Relaxed structures: Sc2ZrNiCu2Al3

In Sc2ZrNiCu2Al3, a fraction x of the Al atoms was replaced by Ga. Every composition used one cell of 9 atoms with 3 of these sites, and the atoms and the lattice relaxed.

Sc2ZrNiCu2Al3 (Amm2), relaxed in vdW-DF3-opt1 (Quantum ESPRESSO):
{"group": "Amm2", "cell": {"a": 3.517, "b": 11.938, "c": 6.834}, "sites": [["Al", "2b", 0.5, 0, 0.0444], ["Al", "4e", 0.5, 0.1237, 0.6712], ["Cu", "4e", 0.5, 0.1677, 0.2958], ["Ni", "2a", 0, 0, 0.7968], ["Sc", "4d", 0, 0.2032, 0.9992], ["Zr", "2a", 0, 0, 0.3883]]}

Sc2ZrNiCu2Al2Ga (Amm2), relaxed in PBEsol (our DFT code):
{"group": "Amm2", "cell": {"a": 3.492, "b": 11.888, "c": 6.861}, "sites": [["Al", "4e", 0.5, 0.1231, 0.332], ["Cu", "4e", 0.5, 0.1693, 0.703], ["Ga", "2b", 0.5, 0, 0.9487], ["Ni", "2a", 0, 0, 0.2031], ["Sc", "4d", 0, 0.2007, 0.0014], ["Zr", "2a", 0, 0, 0.6134]]}

Sc2ZrNiCu2Al2Ga (Amm2), relaxed in vdW-DF3-opt1 (Quantum ESPRESSO):
{"group": "Amm2", "cell": {"a": 3.497, "b": 11.869, "c": 6.858}, "sites": [["Al", "4e", 0.5, 0.1233, 0.3322], ["Cu", "4e", 0.5, 0.1699, 0.7027], ["Ga", "2b", 0.5, 0, 0.9484], ["Ni", "2a", 0, 0, 0.2035], ["Sc", "4d", 0, 0.2005, 0.0015], ["Zr", "2a", 0, 0, 0.6135]]}

Sc2ZrNiCu2Al2Ga (Amm2), relaxed in HSE06 (our DFT code):
{"group": "Amm2", "cell": {"a": 3.492, "b": 12.041, "c": 6.957}, "sites": [["Al", "4e", 0.5, 0.1218, 0.6683], ["Cu", "4e", 0.5, 0.169, 0.2972], ["Ga", "2b", 0.5, 0, 0.0513], ["Ni", "2a", 0, 0, 0.7964], ["Sc", "4d", 0, 0.2009, 0.9979], ["Zr", "2a", 0, 0, 0.3873]]}

Sc2ZrNiCu2AlGa2 (Amm2), relaxed in PBEsol (our DFT code):
{"group": "Amm2", "cell": {"a": 3.775, "b": 11.474, "c": 6.542}, "sites": [["Al", "2b", 0.5, 0, 0.0382], ["Cu", "4e", 0.5, 0.1657, 0.2952], ["Ga", "4e", 0.5, 0.1241, 0.6745], ["Ni", "2a", 0, 0, 0.7983], ["Sc", "4d", 0, 0.2056, 0.998], ["Zr", "2a", 0, 0, 0.3899]]}

Sc2ZrNiCu2AlGa2 (Amm2), relaxed in HSE06 (our DFT code):
{"group": "Amm2", "cell": {"a": 3.859, "b": 11.546, "c": 6.559}, "sites": [["Al", "2b", 0.5, 0, 0.9636], ["Cu", "4e", 0.5, 0.1662, 0.7048], ["Ga", "4e", 0.5, 0.1213, 0.3248], ["Ni", "2a", 0, 0, 0.1982], ["Sc", "4d", 0, 0.2047, 0.0036], ["Zr", "2a", 0, 0, 0.6098]]}

Sc2ZrNiCu2Ga3 (Amm2), relaxed in PBEsol (our DFT code):
{"group": "Amm2", "cell": {"a": 3.412, "b": 11.976, "c": 6.851}, "sites": [["Cu", "4e", 0.5, 0.1676, 0.2958], ["Ga", "2b", 0.5, 0, 0.0558], ["Ga", "4e", 0.5, 0.1302, 0.6663], ["Ni", "2a", 0, 0, 0.7956], ["Sc", "4d", 0, 0.1992, 0.9951], ["Zr", "2a", 0, 0, 0.3962]]}

Sc2ZrNiCu2Ga3 (Amm2), relaxed in vdW-DF3-opt1 (Quantum ESPRESSO):
{"group": "Amm2", "cell": {"a": 3.41, "b": 11.978, "c": 6.852}, "sites": [["Cu", "4e", 0.5, 0.1678, 0.2956], ["Ga", "2b", 0.5, 0, 0.0565], ["Ga", "4e", 0.5, 0.1307, 0.6661], ["Ni", "2a", 0, 0, 0.7959], ["Sc", "4d", 0, 0.1988, 0.9947], ["Zr", "2a", 0, 0, 0.3968]]}

Sc2ZrNiCu2Ga3 (Amm2), relaxed in HSE06 (our DFT code):
{"group": "Amm2", "cell": {"a": 3.439, "b": 12.129, "c": 6.921}, "sites": [["Cu", "4e", 0.5, 0.1674, 0.296], ["Ga", "2b", 0.5, 0, 0.0552], ["Ga", "4e", 0.5, 0.1287, 0.6668], ["Ni", "2a", 0, 0, 0.7962], ["Sc", "4d", 0, 0.1992, 0.9948], ["Zr", "2a", 0, 0, 0.3953]]}
